Relaxed structures: AgCuSn

In AgCuSn, one Ag atom in 8 was replaced by In or Pb. All runs used one cell of 24 atoms, in which the atoms and the lattice relaxed.

AgCuSn (F-43m), relaxed in r2SCAN:
{"group": "F-43m", "cell": {"a": 6.125}, "sites": [["Ag", "4d", 0.25, 0.25, 0.75], ["Cu", "4a", 0, 0, 0], ["Sn", "4c", 0.25, 0.25, 0.25]]}

AgCuSn (F-43m), relaxed in r2SCAN+rVV10:
{"group": "F-43m", "cell": {"a": 6.093}, "sites": [["Ag", "4d", 0.25, 0.25, 0.75], ["Cu", "4a", 0, 0, 0], ["Sn", "4c", 0.25, 0.25, 0.25]]}

AgCuSn (F-43m), relaxed in HSE06:
{"group": "F-43m", "cell": {"a": 6.166}, "sites": [["Ag", "4d", 0.25, 0.25, 0.75], ["Cu", "4a", 0, 0, 0], ["Sn", "4c", 0.25, 0.25, 0.25]]}

In substituting for Ag in AgCuSn (F-43m), 1 in 8, relaxed in r2SCAN:
{"group": "F-43m", "cell": {"a": 12.297}, "sites": [["Ag", "4c", 0.25, 0.25, 0.25], ["Ag", "24f", 0, 0, 0.2506], ["Cu", "16e", 0.124, 0.124, 0.124], ["Cu", "16e", 0.1253, 0.1253, 0.6253], ["In", "4d", 0.25, 0.25, 0.75], ["Sn", "4a", 0, 0, 0], ["Sn", "4b", 0, 0, 0.5], ["Sn", "24g", 0.0049, 0.25, 0.25]]}

In substituting for Ag in AgCuSn (F-43m), 1 in 8, relaxed in PBEsol:
{"group": "F-43m", "cell": {"a": 12.203}, "sites": [["Ag", "4c", 0.25, 0.25, 0.25], ["Ag", "24f", 0, 0, 0.2506], ["Cu", "16e", 0.1239, 0.1239, 0.1239], ["Cu", "16e", 0.1253, 0.1253, 0.6253], ["In", "4d", 0.25, 0.25, 0.75], ["Sn", "4a", 0, 0, 0], ["Sn", "4b", 0, 0, 0.5], ["Sn", "24g", 0.0055, 0.25, 0.25]]}

In substituting for Ag in AgCuSn (F-43m), 1 in 8, relaxed in r2SCAN+rVV10:
{"group": "F-43m", "cell": {"a": 12.232}, "sites": [["Ag", "4c", 0.25, 0.25, 0.25], ["Ag", "24f", 0, 0, 0.2506], ["Cu", "16e", 0.124, 0.124, 0.124], ["Cu", "16e", 0.1253, 0.1253, 0.6253], ["In", "4d", 0.25, 0.25, 0.75], ["Sn", "4a", 0, 0, 0], ["Sn", "4b", 0, 0, 0.5], ["Sn", "24g", 0.0049, 0.25, 0.25]]}

In substituting for Ag in AgCuSn (F-43m), 1 in 8, relaxed in HSE06:
{"group": "F-43m", "cell": {"a": 12.377}, "sites": [["Ag", "4c", 0.25, 0.25, 0.25], ["Ag", "24f", 0, 0, 0.2505], ["Cu", "16e", 0.124, 0.124, 0.124], ["Cu", "16e", 0.1254, 0.1254, 0.6254], ["In", "4d", 0.25, 0.25, 0.75], ["Sn", "4a", 0, 0, 0], ["Sn", "4b", 0, 0, 0.5], ["Sn", "24g", 0.0049, 0.25, 0.25]]}

Pb substituting for Ag in AgCuSn (F-43m), 1 in 8, relaxed in r2SCAN:
{"group": "F-43m", "cell": {"a": 12.358}, "sites": [["Ag", "4c", 0.25, 0.25, 0.25], ["Ag", "24f", 0, 0, 0.2501], ["Cu", "16e", 0.1232, 0.1232, 0.1232], ["Cu", "16e", 0.1235, 0.1235, 0.6235], ["Pb", "4d", 0.25, 0.25, 0.75], ["Sn", "4a", 0, 0, 0], ["Sn", "4b", 0, 0, 0.5], ["Sn", "24g", 0.0087, 0.25, 0.25]]}

Pb substituting for Ag in AgCuSn (F-43m), 1 in 8, relaxed in PBEsol:
{"group": "F-43m", "cell": {"a": 12.261}, "sites": [["Ag", "4c", 0.25, 0.25, 0.25], ["Ag", "24f", 0, 0, 0.2502], ["Cu", "16e", 0.1231, 0.1231, 0.1231], ["Cu", "16e", 0.1235, 0.1235, 0.6235], ["Pb", "4d", 0.25, 0.25, 0.75], ["Sn", "4a", 0, 0, 0], ["Sn", "4b", 0, 0, 0.5], ["Sn", "24g", 0.0089, 0.25, 0.25]]}

Pb substituting for Ag in AgCuSn (F-43m), 1 in 8, relaxed in r2SCAN+rVV10:
{"group": "F-43m", "cell": {"a": 12.29}, "sites": [["Ag", "4c", 0.25, 0.25, 0.25], ["Ag", "24f", 0, 0, 0.2502], ["Cu", "16e", 0.1232, 0.1232, 0.1232], ["Cu", "16e", 0.1236, 0.1236, 0.6236], ["Pb", "4d", 0.25, 0.25, 0.75], ["Sn", "4a", 0, 0, 0], ["Sn", "4b", 0, 0, 0.5], ["Sn", "24g", 0.0086, 0.25, 0.25]]}

Pb substituting for Ag in AgCuSn (F-43m), 1 in 8, relaxed in HSE06:
{"group": "F-43m", "cell": {"a": 12.437}, "sites": [["Ag", "4c", 0.25, 0.25, 0.25], ["Ag", "24f", 0, 0, 0.2501], ["Cu", "16e", 0.1232, 0.1232, 0.1232], ["Cu", "16e", 0.1237, 0.1237, 0.6237], ["Pb", "4d", 0.25, 0.25, 0.75], ["Sn", "4a", 0, 0, 0], ["Sn", "4b", 0, 0, 0.5], ["Sn", "24g", 0.0087, 0.25, 0.25]]}
